Computed properties of Ag2ZnBr4 (Aem2)

This crystal was derived from Ag2ZnCl4 (I-4) by rearranging the Zn and Ag atoms into a pattern of space group Aem2, then replacing Cl by Br.

VASP relaxed the cell in PBEsol, with PBE PAW potentials (Zn, Br, Ag), a 520 eV cutoff, Gaussian smearing of 0.02 eV. That geometry also served for the hybrid HSE06 (VASP) and r2SCAN (VASP). A copy was also relaxed with the machine-learned potential PET-MAD-S 1.6.

Computing times, on virtual CPUs of a shared AMD EPYC server
Method | k-points | One run
PBEsol (VASP) | 4×4×3 | 3.2 min on 6 CPUs
r2SCAN (VASP) | 4×4×3 | 8.3 min on 6 CPUs
HSE06 (VASP) | 2×2×2 | 4.4 min on 16 CPUs
PET-MAD-S 1.6 | n/a | under 1 s on 1 CPU
One run is the wall time to compute the 14-atom cell from scratch, at fixed geometry with those k-points, plus any analysis of its bands, orbitals and charges, which differs between methods.

The formation energy's elemental references include the Br2 molecule.

data_Ag2ZnBr4
_symmetry_space_group_name_H-M 'Aem2'
_symmetry_Int_Tables_number 39
_cell_length_a 8.209
_cell_length_b 8.012
_cell_length_c 11.995
_cell_angle_alpha 90
_cell_angle_beta 90
_cell_angle_gamma 90
loop_
_atom_site_label
_atom_site_fract_x
_atom_site_fract_y
_atom_site_fract_z
Br1 0.0094 0.25 0.0899
Br2 0.4619 0.25 0.1247
Br3 0.2371 0.0189 0.3537
Zn1 0 0 0.4673
Ag1 0.5 0 0.486
Ag2 0.7401 0.25 0.2236

Zn has 4 Br at 2.38 to 2.49 Å; Ag has 4 Br at 2.57 to 2.73 Å.

At 0 K, PET-MAD-S 1.6 finds no imaginary vibration at the zone centre.

Property | Method and value
Band gap (eV) | PBEsol gives 1.22, HSE06 gives 2.62, r2SCAN gives 1.77
Formation energy (eV/atom) | PBEsol gives −0.625, PET-MAD-S 1.6 gives −0.773
Volume per atom (Å³) | PBEsol gives 28.18, PET-MAD-S 1.6 gives 29.82
Bulk modulus (GPa) | PET-MAD-S 1.6 gives 17
Harmonic-mean electron mass (m_e) | PBEsol gives 0.247

In PBEsol the gap is nearly direct; the valence edge is mainly Br p and Ag d; the conduction edge is mainly Br s, Ag s and Zn s.